Tetragonal Hf3NbPd2 from first principles

Hf3NbPd2 was built from Hf3ZrPd2 (P4mm) by replacing Zr by Nb.

r2SCAN: meta-GGA DFT (our DFT code), gave the structure
PBEsol: plane-wave DFT (our DFT code), relaxed for itself

Computing times, on virtual CPUs of a shared AMD EPYC server
Method | k-points | One run
r2SCAN (our DFT code) | 12×12×4 | 1.7 min on 1 CPU
PBEsol (our DFT code) | 12×12×4 | 74 s on 1 CPU
r2SCAN+rVV10 (our DFT code) | 12×12×4 | 61 s on 1 CPU
mBEEF (VASP) | 12×12×4 | not given
HSE06 (our DFT code) | 10×10×3 | 77 s on 6 CPUs
One run is the wall time to compute the 6-atom cell from scratch, at fixed geometry with those k-points, plus any analysis of its bands, orbitals and charges, which differs between methods.

The plasma energy is the unscreened one, from the bands' slopes on the Fermi surface, which was sampled on a fine grid of its own, and not on the k-mesh. It is not the plasmon's energy, which is shifted by transitions between bands. Among metals that have been measured, Drude fits to optical data mostly come within 10% of such values for simple and noble metals. They are up to about 40% lower for transition metals and their compounds, and lower still for strongly correlated ones. The mean over directions is a root mean square. Spin-orbit coupling can matter with Hf: in tests on metals with 5d elements, it lowered the plasma energy by 5% typically and 17% at most. The product ρλ of resistivity and mean free path follows from the Fermi surface alone, which was sampled on a fine grid of its own, and not on the k-mesh. It assumes one mean free path λ for all electrons, and gives neither ρ nor λ by itself. The smaller it is, the less resistivity a thin film's or wire's surfaces add. As a guide to real films it is rough: among metals that have been measured, fits to resistivity against thickness match it for some, and are larger for most, at times tenfold. The mean over directions is a harmonic one. Spin-orbit coupling can matter with Hf: in tests on W and Pt, it raised ρλ by 10 to 25%.

Formation energy (eV/atom): r2SCAN gives −0.400, PBEsol gives −0.395
Volume per atom (Å³): r2SCAN gives 18.85, PBEsol gives 18.42
Drude plasma energy (mean over directions), in eV: r2SCAN gives 3.76, PBEsol gives 3.77
Resistivity times mean free path, ρλ (mean over directions), in 10⁻¹⁶ Ω m²: r2SCAN gives 16.8, PBEsol gives 16.0

It has no band gap in r2SCAN. It has none in HSE06 either.

At 0 K, PBEsol finds an imaginary vibration in a supercell of 192 atoms, which may only come from too few k-points, though PBEsol in the program VASP finds no imaginary vibration at the zone centre.

The crystal is tetragonal (P4mm). Its primitive cell in JSON:
{"lattice_angstrom": [[3.1829, 0.0, 0.0], [0.0, 3.1829, 0.0], [0.0, 0.0, 11.1657]], "species": ["Nb", "Pd", "Pd", "Hf", "Hf", "Hf"], "fractional": [[0.5, 0.5, 0.8155], [0.0, 0.0, 0.6651], [0.5, 0.5, 0.1445], [0.0, 0.0, 0.9904], [0.0, 0.0, 0.3129], [0.5, 0.5, 0.5008]]}